Relaxed structures: Lu2Si2O7

Films of Lu2Si2O7 with (110) faces were cut to different thicknesses. Each has the bulk's composition, and bare surfaces. The in-plane lattice was held at the bulk's, and all atoms relaxed.

The (110) surface of Lu2Si2O7 (C2/m), 5.3 Å film, relaxed in PBE (VASP):
11
Lattice="4.7606 0 0 -0.7191 5.5303 0 0 0 17.1132" pbc="T T F"
O 1.531 1.16 6.505
O 3.256 3.404 6.511
Lu -0.044 4.825 7.041
Si 2.306 2.342 7.315
O 1.202 3.407 8.062
O 3.099 1.581 8.557
O -0.483 5.285 9.052
Si 3.893 0.82 9.798
Lu 0.763 3.868 10.072
O -0.093 2.003 10.608
O 2.224 5.288 10.602

The (110) surface of Lu2Si2O7 (C2/m), 10.6 Å film, relaxed in PBE (VASP):
22
Lattice="4.7606 0 0 -0.7191 5.5303 0 0 0 22.4127" pbc="T T F"
O 3.189 3.434 6.423
O 1.607 1.094 6.675
Lu -0.062 4.766 7.063
Si 2.32 2.397 7.339
O 1.185 3.396 8.093
O 3.294 1.859 8.587
O 4.014 5.13 9.016
Si 3.831 0.8 9.714
Lu 0.684 3.755 10.208
O 2.572 0.111 10.51
O 0.013 1.713 10.713
O 2.145 3.031 11.7
O -0.414 4.633 11.903
Lu 1.473 0.988 12.205
Si 3.087 3.944 12.699
O 2.185 5.144 13.397
O 3.624 2.884 13.826
O 0.973 1.347 14.319
Si -0.163 2.346 15.074
Lu 1.501 5.508 15.35
O 0.551 3.65 15.738
O 3.729 1.31 15.99

The (110) surface of Lu2Si2O7 (C2/m), 15.9 Å film, relaxed in PBE (VASP):
33
Lattice="4.7606 0 0 -0.7191 5.5303 0 0 0 27.7121" pbc="T T F"
O 3.184 3.433 6.422
O 1.597 1.098 6.665
Lu -0.068 4.768 7.056
Si 2.312 2.397 7.335
O 1.179 3.4 8.09
O 3.274 1.855 8.59
O 4.016 5.139 9.006
Si 3.833 0.804 9.716
Lu 0.698 3.765 10.204
O 2.576 0.112 10.519
O 0.013 1.737 10.7
O 2.13 3.027 11.792
O -0.468 4.69 11.808
Lu 1.444 0.973 12.219
Si 3.075 4.036 12.688
O 2.135 5.181 13.408
O 3.819 3.162 13.856
O 0.742 1.144 14.304
Si -0.198 2.288 15.024
Lu 1.432 5.352 15.493
O 3.345 1.635 15.904
O 0.747 3.298 15.92
O 2.864 4.588 17.012
O 1.019 0.682 17.193
Lu 2.179 2.56 17.508
Si 3.804 5.521 17.996
O 3.621 1.186 18.706
O -0.398 4.47 19.122
O 1.698 2.925 19.622
Si 0.564 3.928 20.377
Lu 2.945 1.557 20.656
O 1.28 5.227 21.047
O -0.308 2.892 21.29
